Relaxed structures: PtNiSi2

Films of PtNiSi2 were cut with (010) or (110) faces. Each has the bulk's composition, and bare surfaces. Indices refer to the conventional cell of the ordered crystal (Pmc21). The in-plane lattice was held at the bulk's, and all atoms relaxed.

The (110) surface of PtNiSi2 (Pmc21), 9.0 Å film, relaxed in PBE (VASP):
24
Lattice="5.4072 0 0 0 6.8097 0 0 0 21.0928" pbc="T T F"
Si 4.46 0.389 6.682
Si 3.624 3.578 6.753
Pt 2.706 5.764 7.479
Ni 5.389 2.285 7.585
Pt 5.375 5.018 7.69
Ni 2.785 1.699 7.814
Si 0.974 0.371 8.412
Si 1.705 3.598 8.498
Si 4.41 1.936 9.58
Si 3.716 5.14 9.598
Pt 2.694 0.473 10.408
Ni 0.013 3.808 10.482
Ni 2.717 3.296 10.61
Pt 5.398 6.631 10.685
Si 1.013 1.964 11.495
Si 1.707 5.168 11.512
Si 4.408 3.506 12.594
Si 3.677 6.733 12.681
Ni 0.082 5.405 13.279
Pt 2.671 2.087 13.403
Ni 2.685 4.819 13.507
Pt 0.002 1.34 13.614
Si 0.92 3.526 14.34
Si 1.757 6.715 14.411
